Relaxed structures: Pt3Ag2

Films of Pt3Ag2 with (10-11) faces were cut to different thicknesses. Each has the bulk's composition, and bare surfaces. Indices refer to the conventional cell of the ordered crystal (R-3m). On the cubic axes of the simpler crystal in which Ag and Pt aren't told apart, (10-11) is of the type {733}. The in-plane lattice was held at the bulk's, and all atoms relaxed.

The (10-11) surface of Pt3Ag2 (R-3m), 4.8 Å film, relaxed in r2SCAN:
10
Lattice="11.9376 0.0101 0 -0.3265 2.7626 0 0 0 17.3041" pbc="T T F"
Ag 2.279 0.269 6.623
Pt 6.749 2.198 7.349
Pt -0.054 1.394 7.535
Pt 4.712 0.557 7.676
Ag 9.389 2.51 8.071
Ag 2.552 1.702 9.233
Pt 7.555 0.893 9.628
Pt 0.384 0.045 9.769
Pt 5.192 2.014 9.955
Ag 9.989 1.18 10.681

The (10-11) surface of Pt3Ag2 (R-3m), 4.8 Å film, relaxed in PBEsol:
10
Lattice="11.7875 0 0 -0.3247 2.7475 0 0 0 17.3041" pbc="T T F"
Ag 2.252 0.266 6.579
Pt 6.698 2.184 7.382
Pt -0.037 1.389 7.533
Pt 4.66 0.551 7.649
Ag 9.3 2.492 8.164
Ag 2.487 1.687 9.141
Pt 7.453 0.881 9.655
Pt 0.362 0.043 9.771
Pt 5.089 1.994 9.922
Ag 9.86 1.165 10.725

The (10-11) surface of Pt3Ag2 (R-3m), 7.2 Å film, relaxed in r2SCAN:
15
Lattice="11.9376 0.0101 0 -0.3265 2.7626 0 0 0 19.6946" pbc="T T F"
Ag 2.383 0.282 6.61
Pt 6.704 2.193 7.131
Pt -0.012 1.399 7.561
Ag 9.378 2.509 7.926
Pt 4.786 0.566 7.993
Ag 2.437 1.689 9.099
Pt 7.417 0.877 9.348
Pt 0.329 0.039 9.847
Pt 4.851 1.974 10.347
Ag 9.832 1.162 10.595
Pt 7.483 2.285 11.701
Ag 2.891 0.342 11.768
Pt 0.344 1.441 12.133
Pt 5.565 0.658 12.564
Ag 9.886 2.569 13.085

The (10-11) surface of Pt3Ag2 (R-3m), 7.2 Å film, relaxed in PBEsol:
15
Lattice="11.7875 0 0 -0.3247 2.7475 0 0 0 19.6946" pbc="T T F"
Ag 2.343 0.277 6.615
Pt 6.657 2.18 7.143
Pt -0.018 1.391 7.567
Pt 4.734 0.559 7.959
Ag 9.269 2.488 8.025
Ag 2.412 1.678 9.07
Pt 7.295 0.862 9.379
Pt 0.325 0.038 9.847
Pt 4.817 1.962 10.316
Ag 9.701 1.146 10.624
Ag 2.844 0.336 11.67
Pt 7.379 2.265 11.736
Pt 0.343 1.433 12.127
Pt 5.455 0.645 12.551
Ag 9.769 2.547 13.08

The (10-11) surface of Pt3Ag2 (R-3m), 9.6 Å film, relaxed in r2SCAN:
20
Lattice="11.9376 0.0101 0 -0.3265 2.7626 0 0 0 22.085" pbc="T T F"
Ag 2.367 0.28 6.543
Pt 6.74 2.197 7.162
Pt -0.012 1.399 7.577
Pt 4.804 0.568 7.945
Ag 9.381 2.509 7.959
Ag 2.457 1.691 8.986
Pt 7.363 0.87 9.406
Pt 0.341 0.04 9.882
Pt 4.857 1.975 10.384
Ag 9.819 1.16 10.587
Ag 2.777 0.328 11.498
Pt 7.413 2.277 11.702
Pt 0.318 1.438 12.203
Pt 5.234 0.618 12.679
Ag 9.813 2.56 13.099
Pt 7.792 0.921 14.14
Ag 2.889 1.742 14.126
Pt 0.671 0.079 14.508
Pt 5.53 2.054 14.923
Ag 10.229 1.209 15.542

The (10-11) surface of Pt3Ag2 (R-3m), 9.6 Å film, relaxed in PBEsol:
20
Lattice="11.7875 0 0 -0.3247 2.7475 0 0 0 22.085" pbc="T T F"
Ag 2.344 0.277 6.56
Pt 6.689 2.183 7.173
Pt -0.007 1.392 7.581
Pt 4.757 0.562 7.94
Ag 9.284 2.49 8.061
Ag 2.426 1.68 8.978
Pt 7.271 0.859 9.418
Pt 0.329 0.039 9.881
Pt 4.818 1.962 10.358
Ag 9.691 1.145 10.639
Ag 2.746 0.325 11.446
Pt 7.294 2.255 11.727
Pt 0.32 1.431 12.204
Pt 5.166 0.61 12.667
Ag 9.686 2.538 13.107
Ag 2.829 1.727 14.024
Pt 7.68 0.908 14.145
Pt 0.656 0.078 14.504
Pt 5.423 2.034 14.912
Ag 10.093 1.193 15.525
